Relaxed structures: NbN

The crystal structure of NbN was changed from P63/mmc to wurtzite or WC type. The composition was held, and the atoms and the lattice relaxed within each structure's symmetry.

NbN (P63/mmc), relaxed in PBEsol (VASP):
{"group": "P6_3/mmc", "cell": {"a": 2.976, "c": 5.553}, "sites": [["N", "2a", 0, 0, 0], ["Nb", "2c", "1/3", "2/3", 0.25]]}

NbN (P63mc), unstable to distortion according to a learned potential, relaxed in PBE (Quantum ESPRESSO):
{"group": "P6_3mc", "cell": {"a": 3.188, "c": 6.009}, "sites": [["N", "2b", "1/3", "2/3", 0.353], ["Nb", "2b", "1/3", "2/3", 0.023]]}

NbN (P-6m2), relaxed in PBEsol (VASP):
{"group": "P-6m2", "cell": {"a": 2.95, "c": 2.875}, "sites": [["N", "1a", 0, 0, 0], ["Nb", "1d", "1/3", "2/3", 0.5]]}
